Relaxed structures: HfTi3O8

Biaxial strain was applied to HfTi3O8 in the (100) plane. Positive strain is tensile. Indices refer to the conventional cell of the ordered crystal (Cm). On the tetragonal axes of the simpler crystal in which Ti and Hf aren't told apart, (100) is of the type {100}. The atoms and the rest of the lattice relaxed, so that the only stress is the imposed one.

HfTi3O8 (Cm), -2% biaxial strain in the (100) plane, relaxed in PBEsol:
{"group": "Cm", "cell": {"a": 12.466, "b": 3.755, "c": 8.548, "beta": 132.69}, "sites": [["Hf", "2a", 0.296, 0, 0.2683], ["O", "2a", 0.0004, 0.5, 0.3393], ["O", "2a", 0.1403, 0, 0.9651], ["O", "2a", 0.1503, 0, 0.6456], ["O", "2a", 0.1632, 0, 0.3195], ["O", "2a", 0.3329, 0.5, 0.686], ["O", "2a", 0.3436, 0.5, 0.0189], ["O", "2a", 0.361, 0.5, 0.3658], ["O", "2a", 0.4991, 0, 0.6504], ["Ti", "2a", 0.0218, 0, 0.3134], ["Ti", "2a", 0.2121, 0.5, 0.7365], ["Ti", "2a", 0.4793, 0.5, 0.6912]]}

HfTi3O8 (Cm), -1% biaxial strain in the (100) plane, relaxed in PBEsol:
{"group": "Cm", "cell": {"a": 12.486, "b": 3.794, "c": 8.635, "beta": 133.51}, "sites": [["Hf", "2a", 0.2957, 0, 0.2781], ["O", "2a", 0.1454, 0, 0.9712], ["O", "2a", 0.1507, 0, 0.6465], ["O", "2a", 0.1597, 0, 0.3207], ["O", "2a", 0.3352, 0.5, 0.6839], ["O", "2a", 0.3428, 0.5, 0.0121], ["O", "2a", 0.3603, 0.5, 0.3638], ["O", "2a", 0.4989, 0, 0.6506], ["O", "2a", 0.4991, 0, 0.3408], ["Ti", "2a", 0.0152, 0, 0.308], ["Ti", "2a", 0.2121, 0.5, 0.7287], ["Ti", "2a", 0.485, 0.5, 0.6956]]}

HfTi3O8 (Cm), +1% biaxial strain in the (100) plane, relaxed in PBEsol:
{"group": "Cm", "cell": {"a": 12.476, "b": 3.87, "c": 8.81, "beta": 134.91}, "sites": [["Hf", "2a", 0.2959, 0, 0.2963], ["O", "2a", 0.1517, 0, 0.6519], ["O", "2a", 0.154, 0, 0.3244], ["O", "2a", 0.1542, 0, 0.9842], ["O", "2a", 0.3395, 0.5, 0.999], ["O", "2a", 0.3397, 0.5, 0.6797], ["O", "2a", 0.3563, 0.5, 0.3562], ["O", "2a", 0.4992, 0, 0.6518], ["O", "2a", 0.4992, 0, 0.3468], ["Ti", "2a", 0, 0, 0.7065], ["Ti", "2a", 0.2111, 0.5, 0.7107], ["Ti", "2a", 0.4992, 0.5, 0.2925]]}

HfTi3O8 (Cm), +2% biaxial strain in the (100) plane, relaxed in PBEsol:
{"group": "Cm", "cell": {"a": 12.462, "b": 3.909, "c": 8.727, "beta": 134.44}, "sites": [["Hf", "2a", 0.4997, 0.5, 0.7036], ["O", "2a", 0.0001, 0.5, 0.6466], ["O", "2a", 0.1512, 0, 0.6516], ["O", "2a", 0.1598, 0, 0.3201], ["O", "2a", 0.1712, 0, 0.0162], ["O", "2a", 0.3284, 0.5, 0.6736], ["O", "2a", 0.3406, 0.5, 0.001], ["O", "2a", 0.3487, 0.5, 0.349], ["O", "2a", 0.4998, 0, 0.3472], ["Ti", "2a", 0.0004, 0, 0.29], ["Ti", "2a", 0.2058, 0.5, 0.7067], ["Ti", "2a", 0.2944, 0, 0.2945]]}

HfTi3O8 (Cm), +2% biaxial strain in the (100) plane, other dimensions held, relaxed in PBEsol:
{"group": "Cm", "cell": {"a": 12.613, "b": 3.909, "c": 8.897, "beta": 134.83}, "sites": [["Hf", "2a", 0.2973, 0, 0.2974], ["O", "2a", 0.1513, 0, 0.6515], ["O", "2a", 0.1526, 0, 0.9842], ["O", "2a", 0.1526, 0, 0.3214], ["O", "2a", 0.3406, 0.5, 0.682], ["O", "2a", 0.3406, 0.5, 0.999], ["O", "2a", 0.3555, 0.5, 0.3554], ["O", "2a", 0.4973, 0, 0.3443], ["O", "2a", 0.4973, 0, 0.6502], ["Ti", "2a", 0.0003, 0, 0.2924], ["Ti", "2a", 0.0009, 0, 0.7086], ["Ti", "2a", 0.2136, 0.5, 0.7135]]}
